Relaxed structures: Zn2InAl3O8

In Zn2InAl3O8, every In atom was replaced by Sc or Ga. Each began in the structure of Zn2InAl3O8, and the atoms and the lattice relaxed within its symmetry.

Zn2InAl3O8 (Cm), relaxed in r2SCAN (VASP):
{"group": "Cm", "cell": {"a": 17.055, "b": 3.142, "c": 5.488, "beta": 96.51}, "sites": [["Al", "2a", 0.0069, 0, 0.0025], ["Al", "2a", 0.1779, 0.5, 0.8959], ["Al", "2a", 0.1786, 0, 0.3876], ["In", "2a", 0.0085, 0.5, 0.503], ["O", "2a", 0.066, 0.5, 0.8817], ["O", "2a", 0.0661, 0, 0.3205], ["O", "2a", 0.1734, 0.5, 0.559], ["O", "2a", 0.181, 0, 0.0592], ["O", "2a", 0.2893, 0.5, 0.9279], ["O", "2a", 0.2906, 0, 0.4311], ["O", "2a", 0.4481, 0.5, 0.6819], ["O", "2a", 0.4481, 0, 0.1245], ["Zn", "2a", 0.3326, 0.5, 0.6168], ["Zn", "2a", 0.3328, 0, 0.1083]]}

Zn2ScAl3O8 (Cm), relaxed in r2SCAN (VASP):
{"group": "Cm", "cell": {"a": 16.907, "b": 3.135, "c": 5.447, "beta": 96.39}, "sites": [["Al", "2a", 0.3226, 0, 0.1036], ["Al", "2a", 0.3227, 0.5, 0.6125], ["Al", "2a", 0.4944, 0.5, 0.9973], ["O", "2a", 0.0485, 0, 0.328], ["O", "2a", 0.0517, 0.5, 0.8687], ["O", "2a", 0.2106, 0, 0.0753], ["O", "2a", 0.2107, 0.5, 0.5652], ["O", "2a", 0.3193, 0.5, 0.941], ["O", "2a", 0.3312, 0, 0.4424], ["O", "2a", 0.4348, 0, 0.1184], ["O", "2a", 0.4355, 0.5, 0.6776], ["Sc", "2a", 0.4865, 0, 0.4948], ["Zn", "2a", 0.1641, 0, 0.3848], ["Zn", "2a", 0.1674, 0.5, 0.8904]]}

Zn2ScAl3O8 (Cm), relaxed in PBEsol (VASP):
{"group": "Cm", "cell": {"a": 16.886, "b": 3.138, "c": 5.456, "beta": 96.36}, "sites": [["Al", "2a", 0.3227, 0, 0.1035], ["Al", "2a", 0.3228, 0.5, 0.6122], ["Al", "2a", 0.4947, 0.5, 0.9974], ["O", "2a", 0.0482, 0, 0.33], ["O", "2a", 0.0515, 0.5, 0.8677], ["O", "2a", 0.2103, 0, 0.0756], ["O", "2a", 0.2105, 0.5, 0.5652], ["O", "2a", 0.3195, 0.5, 0.9407], ["O", "2a", 0.3319, 0, 0.4423], ["O", "2a", 0.4352, 0, 0.1191], ["O", "2a", 0.4359, 0.5, 0.6766], ["Sc", "2a", 0.4861, 0, 0.4943], ["Zn", "2a", 0.1637, 0, 0.3852], ["Zn", "2a", 0.1669, 0.5, 0.8902]]}

Zn2GaAl3O8 (Cm), relaxed in r2SCAN (VASP):
{"group": "Cm", "cell": {"a": 17.078, "b": 3.072, "c": 5.332, "beta": 95.92}, "sites": [["Al", "2a", 0.0076, 0, 0.003], ["Al", "2a", 0.1772, 0.5, 0.8932], ["Al", "2a", 0.1779, 0, 0.3918], ["Ga", "2a", 0.0082, 0.5, 0.5033], ["O", "2a", 0.0627, 0, 0.3445], ["O", "2a", 0.0631, 0.5, 0.8643], ["O", "2a", 0.1745, 0.5, 0.5585], ["O", "2a", 0.1765, 0, 0.0591], ["O", "2a", 0.2889, 0.5, 0.9284], ["O", "2a", 0.2895, 0, 0.4296], ["O", "2a", 0.4508, 0, 0.1407], ["O", "2a", 0.4511, 0.5, 0.661], ["Zn", "2a", 0.336, 0, 0.1102], ["Zn", "2a", 0.336, 0.5, 0.6124]]}

Zn2GaAl3O8 (Cm), relaxed in PBEsol (VASP):
{"group": "Cm", "cell": {"a": 17.073, "b": 3.081, "c": 5.349, "beta": 95.96}, "sites": [["Al", "2a", 0.3222, 0.5, 0.608], ["Al", "2a", 0.3229, 0, 0.1068], ["Al", "2a", 0.4924, 0.5, 0.9973], ["Ga", "2a", 0.4921, 0, 0.4972], ["O", "2a", 0.049, 0, 0.3397], ["O", "2a", 0.0493, 0.5, 0.8597], ["O", "2a", 0.2101, 0.5, 0.5702], ["O", "2a", 0.2108, 0, 0.0711], ["O", "2a", 0.3237, 0.5, 0.9408], ["O", "2a", 0.3255, 0, 0.4414], ["O", "2a", 0.437, 0, 0.1363], ["O", "2a", 0.4374, 0.5, 0.6551], ["Zn", "2a", 0.1639, 0, 0.387], ["Zn", "2a", 0.1639, 0.5, 0.8894]]}

Zn2GaAl3O8 (Cm), held on the lattice of Zn2InAl3O8, relaxed in r2SCAN (VASP):
{"group": "Cm", "cell": {"a": 17.046, "b": 3.14, "c": 5.489, "beta": 96.57}, "sites": [["Al", "2a", 0.3224, 0.5, 0.6074], ["Al", "2a", 0.323, 0, 0.1057], ["Al", "2a", 0.4924, 0.5, 0.9997], ["Ga", "2a", 0.4918, 0, 0.4994], ["O", "2a", 0.0482, 0, 0.343], ["O", "2a", 0.0489, 0.5, 0.8637], ["O", "2a", 0.2096, 0.5, 0.5686], ["O", "2a", 0.2103, 0, 0.07], ["O", "2a", 0.3231, 0.5, 0.9387], ["O", "2a", 0.3252, 0, 0.4397], ["O", "2a", 0.4369, 0, 0.1369], ["O", "2a", 0.4377, 0.5, 0.6567], ["Zn", "2a", 0.1652, 0, 0.384], ["Zn", "2a", 0.1653, 0.5, 0.8864]]}

Zn2GaAl3O8 (Cm), held on the lattice of Zn2InAl3O8, relaxed in PBEsol (VASP):
{"group": "Cm", "cell": {"a": 17.063, "b": 3.148, "c": 5.498, "beta": 96.51}, "sites": [["Al", "2a", 0.3224, 0.5, 0.6074], ["Al", "2a", 0.323, 0, 0.106], ["Al", "2a", 0.4924, 0.5, 0.999], ["Ga", "2a", 0.4923, 0, 0.499], ["O", "2a", 0.0484, 0, 0.3425], ["O", "2a", 0.049, 0.5, 0.8625], ["O", "2a", 0.2093, 0.5, 0.5693], ["O", "2a", 0.21, 0, 0.0703], ["O", "2a", 0.3234, 0.5, 0.939], ["O", "2a", 0.3252, 0, 0.4399], ["O", "2a", 0.4371, 0, 0.1369], ["O", "2a", 0.4378, 0.5, 0.6558], ["Zn", "2a", 0.1653, 0.5, 0.8875], ["Zn", "2a", 0.1653, 0, 0.3849]]}
